Relaxed structures: ZnPtO3

Hydrostatic pressure was applied to ZnPtO3. The atoms and the lattice relaxed at each pressure.

ZnPtO3 (Cmcm), unstable to distortion according to a learned potential, relaxed in PBE (VASP):
{"group": "Cmcm", "cell": {"a": 3.11, "b": 9.657, "c": 7.165}, "sites": [["O", "4c", 0, 0.0956, 0.75], ["O", "8f", 0, 0.3655, 0.5463], ["Pt", "4a", 0, 0, 0], ["Zn", "4c", 0, 0.2657, 0.25]]}

ZnPtO3 (Cmcm), at 2 GPa, relaxed in r2SCAN (VASP):
{"group": "Cmcm", "cell": {"a": 3.043, "b": 9.499, "c": 7.06}, "sites": [["O", "4c", 0, 0.0988, 0.75], ["O", "8f", 0, 0.3631, 0.5513], ["Pt", "4a", 0, 0, 0], ["Zn", "4c", 0, 0.2596, 0.25]]}

ZnPtO3 (Cmcm), at 2 GPa, relaxed in PBE (VASP):
{"group": "Cmcm", "cell": {"a": 3.095, "b": 9.599, "c": 7.134}, "sites": [["O", "4c", 0, 0.0967, 0.75], ["O", "8f", 0, 0.3647, 0.5476], ["Pt", "4a", 0, 0, 0], ["Zn", "4c", 0, 0.2631, 0.25]]}

ZnPtO3 (Cmcm), at 4 GPa, relaxed in r2SCAN (VASP):
{"group": "Cmcm", "cell": {"a": 3.032, "b": 9.465, "c": 7.037}, "sites": [["O", "4c", 0, 0.0993, 0.75], ["O", "8f", 0, 0.3626, 0.5519], ["Pt", "4a", 0, 0, 0], ["Zn", "4c", 0, 0.2583, 0.25]]}

ZnPtO3 (Cmcm), at 6 GPa, relaxed in r2SCAN (VASP):
{"group": "Cmcm", "cell": {"a": 3.022, "b": 9.433, "c": 7.013}, "sites": [["O", "4c", 0, 0.0999, 0.75], ["O", "8f", 0, 0.3621, 0.5524], ["Pt", "4a", 0, 0, 0], ["Zn", "4c", 0, 0.2572, 0.25]]}

ZnPtO3 (Cmcm), at 6 GPa, relaxed in PBE (VASP):
{"group": "Cmcm", "cell": {"a": 3.07, "b": 9.503, "c": 7.081}, "sites": [["O", "4c", 0, 0.0983, 0.75], ["O", "8f", 0, 0.3633, 0.5493], ["Pt", "4a", 0, 0, 0], ["Zn", "4c", 0, 0.2594, 0.25]]}
